LaPd4Zn2 (I4/mmm)

LaPd4Zn2 was modelled from LaNi4Zn2 (I4/mmm) by replacing Ni by Pd.

How was it computed?
The geometry is from r2SCAN (our DFT code, 500 eV cutoff) under symmetry constraints. Values from PBEsol (our DFT code), the machine-learned potential PET-OMat-S and LDA (VASP) follow a separate relaxation.

Computing times, on virtual CPUs of a shared AMD EPYC server
Method | k-points | One run
r2SCAN (our DFT code) | 9×9×9 | 70 s on 1 CPU
PBEsol (our DFT code) | 9×9×9 | 52 s on 1 CPU
LDA (VASP) | 9×9×9 | not given
rMS-RPBEl (VASP) | 9×9×9 | not given
r2SCAN+rVV10 (our DFT code) | 9×9×9 | 45 s on 1 CPU
HSE06 (our DFT code) | 7×7×7 | 60 s on 6 CPUs
HSE12+SOC (our DFT code) | 7×7×7 | 2.3 min on 16 CPUs
PET-OMat-S | n/a | under 1 s on 1 CPU
One run is the wall time to compute the 7-atom cell from scratch, at fixed geometry with those k-points, plus any analysis of its bands, orbitals and charges, which differs between methods.

The resistivity is only the part that phonons cause in a perfect, ordered crystal, by the Boltzmann equation with harmonic phonons and no thermal expansion. In tests, half of 74 compounds measured 1.1 to 2 times r2SCAN's value, or 1.2 to 2.1 times PBEsol's, in part from their defects. A quarter measured more, carbides often several times as much, and a few about a third less than was computed. The mean over directions is the inverse of the mean conductivity, and is near a polycrystal's value. The density of states is a broadened average over interpolated bands, and can be 20% or more from the value at the Fermi level itself.

Where are the atoms?
Tetragonal, I4/mmm (No. 139), with a = 6.695 Å, c = 5.355 Å
Pd 8h (0.297, 0.297, 0)
Zn 4d (0, 1/2, 1/4)
La 2a (0, 0, 0)

What is known of its stability?
At 0 K, r2SCAN finds no imaginary vibration in a supercell of 56 atoms.

What does the calculation predict?
Formation energy (eV/atom): r2SCAN gives −0.672, PBEsol gives −0.623, PET-OMat-S gives −0.651, LDA gives −0.624
Volume per atom (Å³): r2SCAN gives 17.15, PBEsol gives 16.69, PET-OMat-S gives 17.62, LDA gives 16.25
Resistivity from phonons at 300 K (mean over directions), in μΩ cm: r2SCAN gives 13.3, PBEsol gives 13.6
Bulk modulus (GPa): PBEsol gives 132, PET-OMat-S gives 109
Density of states at E_F (states/eV per atom): r2SCAN gives 0.36, PBEsol gives 0.40, LDA gives 0.40
Shear modulus (GPa): PBEsol gives 31, PET-OMat-S gives 28

It has no band gap in r2SCAN. It has none in HSE06 or HSE12+SOC either.